Crystal record: LiNiO2 (Fd-3m)

LiNiO2 was modelled from LiNiO2 (R-3m) by rearranging the Li and Ni atoms into a pattern of space group Fd-3m.

How was it computed?
PBE: plane-wave DFT (VASP), gave the structure
PET-OMat-S: machine-learned potential, relaxed for itself

Computing times, on virtual CPUs of a shared server
Method | k-points | One run
PBE (VASP) | 7×7×7 | 2.3 min on 2 CPUs
r2SCAN (VASP) | 7×7×7 | 5.9 min on 6 CPUs
PET-OMat-S | n/a | under 1 s on 1 CPU
One run is the wall time to compute the 16-atom cell from scratch, at fixed geometry with those k-points, plus any analysis of its bands, orbitals and charges, which differs between methods.

A machine-learned potential finds that this structure, once disturbed, distorts and gains at least 16 meV per atom. The density of states is a broadened average over interpolated bands, and can be 20% or more from the value at the Fermi level itself. PBE often misses the gap of magnetic compounds like this one. Bulk LiNiO2 (Fd-3m order) was computed with parallel spins. At its relaxed geometry under PBE, the lower of two antiparallel starts ends about 20 meV per magnetic atom higher, and no other order was tried.

Where are the atoms?
The crystal is cubic (Fd-3m). Its primitive cell in fractional coordinates:
a, b, c = 5.788, 5.788, 5.788 Å; α, β, γ = 90°, 120°, 120°
Li 0 0 0
Li 0 0.5 0
Li 0.5 0 0
Li 0.5 0 0.5
Ni 0.5 0.5 0
Ni 0.5 0.5 0.5
Ni 0 0.5 0.5
Ni 0 0 0.5
O 0.4815 0.2592 0.7408
O 0.4815 0.7223 0.7408
O 0.0185 0.2592 0.7408
O 0.9815 0.7408 0.7223
O 0.5185 0.7408 0.2592
O 0.5185 0.2777 0.2592
O 0.9815 0.7408 0.2592
O 0.0185 0.2592 0.2777

What is known of its stability?
At 0 K, PET-OMat-S finds it unstable, with imaginary vibration at the zone centre (down to 345i cm⁻¹).

What does the calculation predict?
Formation energy (eV/atom): PBE gives −1.294
Spin moment per atom (μB): PBE gives 0.25
Volume per atom (Å³): PBE gives 8.57, PET-OMat-S gives 8.66
Density of states within 0.4 eV of E_F (states/eV per atom): PBE gives 0.52

It has no band gap in PBE, and the states at the Fermi level are mainly Ni d and O p.

What has been measured?
A sample of this composition has been made, with a cell that fits R-3m (Toma et al., 2020).